Relaxed structures: Ti4TaNb3C8

One point defect at a time was put into Ti4TaNb3C8: Ta-on-Ti antisite (site 1 of 2); Ti vacancy (site 2 of 2); Nb-on-Ti antisite (site 2 of 2). The perfect cell has 48 atoms. Its lattice was held, and the atoms relaxed.

A neutral Ta-on-Ti antisite (site 1 of 2) in Ti4TaNb3C8 (C2/m), 48-atom cell, relaxed in r2SCAN:
48
Lattice="5.1569 4.6779 -0.0001 -5.1569 4.6779 0.0001 -1.8864 0 10.6372" pbc="T T T"
C -1.433 1.569 0.654
C -1.44 4.678 0.66
C -1.433 7.787 0.654
Ti -2.816 3.129 1.329
Ta 2.341 4.678 1.33
Ti -2.816 6.226 1.329
C 0.961 3.109 2.007
C -4.19 4.678 2.001
C 0.961 6.247 2.007
Nb -0.459 1.57 2.66
Nb -0.488 4.678 2.664
Nb -0.459 7.786 2.66
C -1.906 3.119 3.333
C 3.254 4.678 3.343
C -1.906 6.237 3.333
Ti 1.87 3.11 4.001
Ti -3.284 4.678 3.99
Ti 1.87 6.246 4.001
C 0.48 1.56 4.669
C 0.477 4.678 4.669
C 0.48 7.796 4.669
Ta -0.943 3.12 5.325
Ta -6.098 4.678 5.314
Ta -0.943 6.235 5.325
C -2.364 1.56 5.972
C -2.364 4.678 5.972
C -2.364 7.796 5.972
Ti -3.756 3.122 6.651
Ti 1.401 4.678 6.651
Ti -3.756 6.234 6.651
C 0.02 3.118 7.307
C -5.137 4.678 7.307
C 0.02 6.238 7.307
Nb -1.411 1.558 7.978
Nb -1.413 4.678 7.989
Nb -1.411 7.798 7.978
C -2.853 3.118 8.634
C 2.306 4.678 8.634
C -2.853 6.238 8.634
Ti 0.929 3.111 9.293
Ti -4.23 4.678 9.304
Ti 0.929 6.245 9.293
C -0.45 1.559 9.974
C -0.453 4.678 9.962
C -0.45 7.797 9.974
Nb -1.902 3.108 10.631
Nb -7.031 4.678 10.627
Nb -1.902 6.248 10.631

A neutral Ta-on-Ti antisite (site 1 of 2) in Ti4TaNb3C8 (C2/m), 48-atom cell, relaxed in PBEsol:
48
Lattice="5.1185 4.6448 0 -5.1185 4.6448 0 -1.872 0 10.5623" pbc="T T T"
C -1.422 1.561 0.647
C -1.422 7.729 0.647
C -1.432 4.645 0.654
Ti -2.794 3.106 1.32
Ta 2.324 4.645 1.32
Ti -2.794 6.183 1.32
C 0.953 3.084 1.994
C -4.156 4.645 1.987
C 0.953 6.205 1.994
Nb -0.458 1.556 2.642
Nb -0.483 4.645 2.644
Nb -0.458 7.733 2.642
C -1.896 3.097 3.306
C 3.227 4.645 3.321
C -1.896 6.193 3.306
Ti 1.855 3.089 3.972
Ti -3.261 4.645 3.962
Ti 1.855 6.2 3.972
C 0.482 1.549 4.635
C 0.48 4.645 4.634
C 0.482 7.741 4.635
Ta -0.937 3.098 5.286
Ta -6.053 4.645 5.281
Ta -0.937 6.192 5.286
C -2.354 1.549 5.932
C -2.354 4.645 5.93
C -2.354 7.741 5.932
Ti -3.727 3.099 6.604
Ti 1.391 4.645 6.604
Ti -3.727 6.191 6.604
C 0.024 3.096 7.258
C -5.094 4.645 7.26
C 0.024 6.194 7.258
Nb -1.401 1.547 7.923
Nb -1.403 4.645 7.928
Nb -1.401 7.743 7.923
C -2.834 3.096 8.572
C 2.287 4.645 8.574
C -2.834 6.193 8.572
Ti 0.922 3.09 9.229
Ti -4.198 4.645 9.238
Ti 0.922 6.2 9.229
C -0.442 1.548 9.905
C -0.447 4.645 9.888
C -0.442 7.741 9.905
Nb -1.884 3.089 10.555
Nb -6.979 4.645 10.553
Nb -1.884 6.201 10.555

A neutral Ti vacancy (site 2 of 2) in Ti4TaNb3C8 (C2/m), 48-atom cell, relaxed in r2SCAN:
47
Lattice="5.1569 4.6779 -0.0001 -5.1569 4.6779 0.0001 -1.8864 0 10.6372" pbc="T T T"
Nb 0.01 3.112 0.03
Nb 0.01 6.244 0.03
C -1.423 1.556 0.655
C -1.435 4.678 0.674
C -1.423 7.8 0.655
Ti -2.785 3.127 1.365
Ti 2.365 4.678 1.355
Ti -2.785 6.228 1.365
C -4.213 4.678 1.93
C 0.984 3.11 2.01
C 0.984 6.246 2.01
Nb -0.386 1.521 2.678
Nb -0.519 4.678 2.7
Nb -0.386 7.835 2.678
C -1.856 3.073 3.305
C 3.273 4.678 3.332
C -1.856 6.282 3.305
Ti 1.872 3.087 3.986
Ti 1.872 6.269 3.986
C 0.429 1.608 4.69
C 0.455 4.678 4.665
C 0.429 7.748 4.69
Ta -1.024 3.154 5.295
Ta -6.056 4.678 5.275
Ta -1.024 6.201 5.295
C -2.384 1.566 5.963
C -2.349 4.678 6.047
C -2.384 7.79 5.963
Ti -3.787 3.128 6.608
Ti 1.375 4.678 6.629
Ti -3.787 6.228 6.608
C 0.008 3.122 7.315
C -5.139 4.678 7.294
C 0.008 6.234 7.315
Nb -1.424 1.567 7.956
Nb -1.416 4.678 8.007
Nb -1.424 7.788 7.956
C -2.853 3.118 8.647
C 2.302 4.678 8.623
C -2.853 6.237 8.647
Ti 0.929 3.11 9.308
Ti -4.227 4.678 9.307
Ti 0.929 6.246 9.308
C -0.449 1.56 9.965
C -0.448 4.678 9.992
C -0.449 7.796 9.965
Nb 3.268 4.678 10.61

A neutral Ti vacancy (site 2 of 2) in Ti4TaNb3C8 (C2/m), 48-atom cell, relaxed in PBEsol:
47
Lattice="5.1185 4.6448 0 -5.1185 4.6448 0 -1.872 0 10.5623" pbc="T T T"
Nb 0.007 3.091 0.025
Nb 0.007 6.199 0.025
C -1.419 1.545 0.652
C -1.429 4.645 0.665
C -1.419 7.745 0.652
Ti -2.768 3.102 1.349
Ti 2.342 4.645 1.342
Ti -2.768 6.188 1.349
C -4.174 4.645 1.93
C 0.976 3.091 1.994
C 0.976 6.199 1.994
Nb -0.394 1.514 2.655
Nb -0.509 4.645 2.674
Nb -0.394 7.776 2.655
C -1.855 3.059 3.282
C 3.242 4.645 3.304
C -1.855 6.231 3.282
Ti 1.857 3.072 3.958
Ti 1.857 6.218 3.958
C 0.463 4.645 4.631
C 0.442 1.589 4.651
C 0.442 7.7 4.651
Ta -6.014 4.645 5.244
Ta -1.007 3.13 5.262
Ta -1.007 6.16 5.262
C -2.368 1.552 5.924
C -2.368 7.738 5.924
C -2.341 4.645 5.992
Ti -3.754 3.103 6.569
Ti 1.371 4.645 6.585
Ti -3.754 6.187 6.569
C -5.095 4.645 7.25
C 0.014 3.1 7.264
C 0.014 6.19 7.264
Nb -1.41 1.555 7.904
Nb -1.41 7.735 7.904
Nb -1.403 4.645 7.951
C -2.834 3.096 8.583
C 2.282 4.645 8.565
C -2.834 6.193 8.583
Ti 0.922 3.09 9.242
Ti -4.196 4.645 9.241
Ti 0.922 6.2 9.242
C -0.442 1.549 9.899
C -0.441 4.645 9.92
C -0.442 7.741 9.899
Nb 3.243 4.645 10.536

A neutral Nb-on-Ti antisite (site 2 of 2) in Ti4TaNb3C8 (C2/m), 48-atom cell, relaxed in r2SCAN:
48
Lattice="5.1569 4.6779 -0.0001 -5.1569 4.6779 0.0001 -1.8864 0 10.6372" pbc="T T T"
Nb -0.002 0 0.005
C -1.439 1.56 0.656
C -1.437 4.678 0.659
C -1.439 7.796 0.656
Ti -2.815 3.11 1.314
Ti 2.339 4.678 1.327
Ti -2.815 6.245 1.314
C 0.966 3.119 1.998
C -4.2 4.678 1.975
C 0.966 6.237 1.998
Nb -0.487 1.57 2.647
Nb -0.468 4.678 2.645
Nb -0.487 7.786 2.647
C -1.895 3.101 3.32
C 3.25 4.678 3.33
C -1.895 6.255 3.32
Ti 1.868 3.126 3.986
Nb -3.289 4.678 3.983
Ti 1.868 6.23 3.986
C 0.467 1.575 4.676
C 0.478 4.678 4.666
C 0.467 7.781 4.676
Ta -0.931 3.11 5.327
Ta 4.204 4.678 5.326
Ta -0.931 6.246 5.327
C -2.366 1.56 5.973
C -2.356 4.678 5.995
C -2.366 7.796 5.973
Ti -3.755 3.112 6.666
Ti 1.404 4.678 6.654
Ti -3.755 6.244 6.666
C 0.022 3.118 7.311
C -5.137 4.678 7.309
C 0.022 6.238 7.311
Nb -1.412 1.558 7.99
Nb -1.409 4.678 7.981
Nb -1.412 7.798 7.99
C -2.851 3.117 8.639
C 2.305 4.678 8.636
C -2.851 6.239 8.639
Ti 0.93 3.122 9.308
Ti -4.227 4.678 9.308
Ti 0.93 6.234 9.308
C -0.449 1.561 9.975
C -0.449 4.678 9.977
C -0.449 7.795 9.975
Nb -1.886 3.12 10.632
Nb -1.886 6.236 10.632

A neutral Nb-on-Ti antisite (site 2 of 2) in Ti4TaNb3C8 (C2/m), 48-atom cell, relaxed in PBEsol:
48
Lattice="5.1185 4.6448 0 -5.1185 4.6448 0 -1.872 0 10.5623" pbc="T T T"
Nb 5.117 4.645 0
C -1.43 1.548 0.651
C -1.429 4.645 0.653
C -1.43 7.741 0.651
Ti -2.793 3.09 1.306
Ti 2.323 4.645 1.318
Ti -2.793 6.2 1.306
C 0.963 3.096 1.984
C -4.165 4.645 1.959
C 0.963 6.193 1.984
Nb -0.479 1.556 2.628
Nb -0.462 4.645 2.628
Nb -0.479 7.734 2.628
C -1.882 3.078 3.293
C 3.223 4.645 3.303
C -1.882 6.212 3.293
Ti 1.854 3.103 3.958
Nb -3.264 4.645 3.956
Ti 1.854 6.186 3.958
C 0.469 1.565 4.642
C 0.481 4.645 4.632
C 0.469 7.725 4.642
Ta -0.927 3.09 5.289
Ta 4.172 4.645 5.288
Ta -0.927 6.2 5.289
C -2.356 1.549 5.932
C -2.356 7.741 5.932
C -2.346 4.645 5.956
Ti -3.728 3.091 6.617
Ti 1.392 4.645 6.607
Ti -3.728 6.199 6.617
C 0.024 3.096 7.264
C -5.096 4.645 7.261
C 0.024 6.193 7.264
Nb -1.402 1.547 7.932
Nb -1.4 4.645 7.928
Nb -1.402 7.743 7.932
C -2.833 3.096 8.578
C 2.285 4.645 8.575
C -2.833 6.194 8.578
Ti 0.922 3.099 9.242
Ti -4.196 4.645 9.242
Ti 0.922 6.191 9.242
C -0.442 1.549 9.905
C -0.441 4.645 9.908
C -0.442 7.74 9.905
Nb -1.871 3.098 10.559
Nb -1.871 6.192 10.559
